Relaxed structures: CdSe

The amount of Te in CdSe was varied, by putting it in place of one Cd atom in cells of 32, 16 and 8 atoms. In each cell the atoms and the lattice relaxed.

Te substituting for Cd in CdSe (F-43m), 6.25% Te, relaxed in HSE06:
{"group": "R3m", "cell": {"a": 17.397, "c": 10.805}, "sites": [["Cd", "9b", 0.0006, 0.5003, 0.0012], ["Cd", "9b", 0.0843, 0.1685, 0.6614], ["Cd", "9b", 0.1599, 0.0799, 0.3409], ["Cd", "18c", 0.0809, 0.4118, 0.6771], ["Se", "3a", 0, 0, 0.2543], ["Se", "9b", 0.091, 0.1819, 0.9093], ["Se", "9b", 0.1679, 0.0839, 0.5877], ["Se", "9b", 0.168, 0.336, 0.5825], ["Se", "18c", 0.085, 0.4174, 0.9224], ["Te", "3a", 0, 0, 0.9187]]}

Te substituting for Cd in CdSe (F-43m), 6.25% Te, relaxed in PBEsol:
{"group": "R3m", "cell": {"a": 17.204, "c": 10.694}, "sites": [["Cd", "9b", 0.0007, 0.5003, 0.0002], ["Cd", "9b", 0.0844, 0.1687, 0.6619], ["Cd", "9b", 0.1582, 0.0791, 0.3411], ["Cd", "18c", 0.0812, 0.4116, 0.6785], ["Se", "3a", 0, 0, 0.2453], ["Se", "9b", 0.0919, 0.1839, 0.9095], ["Se", "9b", 0.1675, 0.0838, 0.5873], ["Se", "9b", 0.1681, 0.3362, 0.5816], ["Se", "18c", 0.0856, 0.4173, 0.9237], ["Te", "3a", 0, 0, 0.9164]]}

Te substituting for Cd in CdSe (F-43m), 6.25% Te, relaxed in r2SCAN:
{"group": "R3m", "cell": {"a": 17.359, "c": 10.795}, "sites": [["Cd", "9b", 0.0008, 0.5004, 0.0009], ["Cd", "9b", 0.0843, 0.1687, 0.6613], ["Cd", "9b", 0.1594, 0.0797, 0.3411], ["Cd", "18c", 0.0811, 0.4117, 0.678], ["Se", "3a", 0, 0, 0.2516], ["Se", "9b", 0.0917, 0.1834, 0.9091], ["Se", "9b", 0.1679, 0.084, 0.5875], ["Se", "9b", 0.1681, 0.3363, 0.582], ["Se", "18c", 0.0852, 0.4173, 0.923], ["Te", "3a", 0, 0, 0.9166]]}

Te substituting for Cd in CdSe (F-43m), 12.5% Te, relaxed in HSE06:
{"group": "R3m", "cell": {"a": 8.686, "c": 21.94}, "sites": [["Cd", "3a", 0, 0, 0.5028], ["Cd", "9b", 0.1707, 0.3413, 0.3438], ["Cd", "9b", 0.1764, 0.3528, 0.8339], ["Se", "3a", 0, 0, 0.1198], ["Se", "3a", 0, 0, 0.6284], ["Se", "9b", 0.1678, 0.3357, 0.4641], ["Se", "9b", 0.182, 0.364, 0.9568], ["Te", "3a", 0, 0, 0.9591]]}

Te substituting for Cd in CdSe (F-43m), 12.5% Te, relaxed in PBEsol:
{"group": "R3m", "cell": {"a": 8.575, "c": 21.697}, "sites": [["Cd", "3a", 0, 0, 0.5032], ["Cd", "9b", 0.1712, 0.3424, 0.3452], ["Cd", "9b", 0.1785, 0.3571, 0.8338], ["Se", "3a", 0, 0, 0.1143], ["Se", "3a", 0, 0, 0.6285], ["Se", "9b", 0.1685, 0.337, 0.4654], ["Se", "9b", 0.1847, 0.3694, 0.9565], ["Te", "3a", 0, 0, 0.9572]]}

Te substituting for Cd in CdSe (F-43m), 12.5% Te, relaxed in r2SCAN:
{"group": "R3m", "cell": {"a": 8.661, "c": 21.932}, "sites": [["Cd", "3a", 0, 0, 0.5031], ["Cd", "9b", 0.1709, 0.3417, 0.3444], ["Cd", "9b", 0.1771, 0.3543, 0.8337], ["Se", "3a", 0, 0, 0.1177], ["Se", "3a", 0, 0, 0.6283], ["Se", "9b", 0.168, 0.3359, 0.4644], ["Se", "9b", 0.1835, 0.3671, 0.9564], ["Te", "3a", 0, 0, 0.9575]]}

Te substituting for Cd in CdSe (F-43m), 25% Te, relaxed in HSE06:
{"group": "R3m", "cell": {"a": 8.695, "c": 11.355}, "sites": [["Cd", "9b", 0.0257, 0.5129, 0.0229], ["Se", "3a", 0, 0, 0.2541], ["Se", "9b", 0.0314, 0.5157, 0.2586], ["Te", "3a", 0, 0, 0.93]]}

Te substituting for Cd in CdSe (F-43m), 25% Te, relaxed in PBEsol:
{"group": "R3m", "cell": {"a": 8.563, "c": 11.166}, "sites": [["Cd", "9b", 0.0317, 0.5159, 0.025], ["Se", "3a", 0, 0, 0.2437], ["Se", "9b", 0.0379, 0.5189, 0.2612], ["Te", "3a", 0, 0, 0.9264]]}

Te substituting for Cd in CdSe (F-43m), 25% Te, relaxed in r2SCAN:
{"group": "R3m", "cell": {"a": 8.668, "c": 11.329}, "sites": [["Cd", "9b", 0.0278, 0.5139, 0.024], ["Se", "3a", 0, 0, 0.2506], ["Se", "9b", 0.0347, 0.5174, 0.2595], ["Te", "3a", 0, 0, 0.9279]]}
